Computed properties of HfTa3Se8 (Pmmm)

HfTa3Se8 was derived from HfV3O8 (Pmmm; itself made from VO2 by substitution) by replacing V by Ta, then replacing O by Se.

We optimised the atoms and lattice with plane-wave PBEsol, keeping the symmetry. For comparison we relaxed it with the machine-learned potential MACE-MPA-0.

Computing times, on virtual CPUs of a shared Intel Xeon (Granite Rapids) server
Method | k-points | One run
PBEsol | 10×4×4 | 1.7 min on 2 CPUs
r2SCAN | 10×4×4 | 4.4 min on 1 CPU
MACE-MPA-0 | n/a | under 1 s on 1 CPU
One run is the wall time to compute the 12-atom cell from scratch, at fixed geometry with those k-points, plus any analysis of its bands, orbitals and charges, which differs between methods.

A machine-learned potential finds that this structure, once disturbed, distorts and gains at least 17 meV per atom. The density of states is a broadened average over interpolated bands, and can be 20% or more from the value at the Fermi level itself.

The crystal is orthorhombic (Pmmm). Its primitive cell in extended XYZ format, in Å:
12
Lattice="0 0 -3.4879 0 -8.9615 0 -8.9311 0 0" pbc="T T T"
Se -6.308 0 0
Se -2.623 0 0
Se -4.466 -2.632 -1.744
Se -4.466 -6.33 -1.744
Se -1.882 -4.481 0
Se -7.049 -4.481 0
Se 0 -7.151 -1.744
Se 0 -1.811 -1.744
Ta 0 0 0
Ta -4.466 0 -1.744
Ta -4.466 -4.481 0
Hf 0 -4.481 -1.744

Formation energy (eV/atom): PBEsol gives −0.722, MACE-MPA-0 gives −0.721
Volume per atom (Å³): PBEsol gives 23.26, MACE-MPA-0 gives 24.30
Density of states within 0.4 eV of E_F (states/eV per atom): PBEsol gives 0.48

It has no band gap in PBEsol, and the states at the Fermi level are mainly Ta d and Se p.

At 0 K, MACE-MPA-0 finds a vibration that is very soft or unstable.